Relaxed structures: PtNiSi2

Biaxial strain was applied to PtNiSi2 in the (010) plane. Positive strain is tensile. Indices refer to the conventional cell of the ordered crystal (Pmn21). The atoms and the rest of the lattice relaxed, so that the only stress is the imposed one.

PtNiSi2 (Pmn21), -1.2% biaxial strain in the (010) plane, relaxed in PBE (VASP):
{"group": "Pmn2_1", "cell": {"a": 3.479, "b": 5.465, "c": 5.767}, "sites": [["Ni", "2a", 0, 0.2522, 0.6935], ["Pt", "2a", 0, 0.7569, 0.8157], ["Si", "2a", 0, 0.4251, 0.0777], ["Si", "2a", 0, 0.922, 0.4131]]}

PtNiSi2 (Pmn21), -2.4% biaxial strain in the (010) plane, relaxed in PBE (VASP):
{"group": "Pmn2_1", "cell": {"a": 3.437, "b": 5.545, "c": 5.697}, "sites": [["Ni", "2a", 0, 0.2518, 0.6934], ["Pt", "2a", 0, 0.7576, 0.8174], ["Si", "2a", 0, 0.4247, 0.076], ["Si", "2a", 0, 0.9219, 0.4132]]}

PtNiSi2 (Pmn21), -3.6% biaxial strain in the (010) plane, relaxed in PBE (VASP):
{"group": "Pmn2_1", "cell": {"a": 3.395, "b": 5.623, "c": 5.627}, "sites": [["Ni", "2a", 0, 0.2517, 0.6934], ["Pt", "2a", 0, 0.7585, 0.8187], ["Si", "2a", 0, 0.4252, 0.0746], ["Si", "2a", 0, 0.9216, 0.4133]]}

PtNiSi2 (Pmn21), -3.6% biaxial strain in the (010) plane, other dimensions held, relaxed in PBE (VASP):
{"group": "Pmn2_1", "cell": {"a": 3.395, "b": 5.402, "c": 5.627}, "sites": [["Ni", "2a", 0, 0.2563, 0.6914], ["Pt", "2a", 0, 0.7617, 0.819], ["Si", "2a", 0, 0.4246, 0.0777], ["Si", "2a", 0, 0.9168, 0.4119]]}
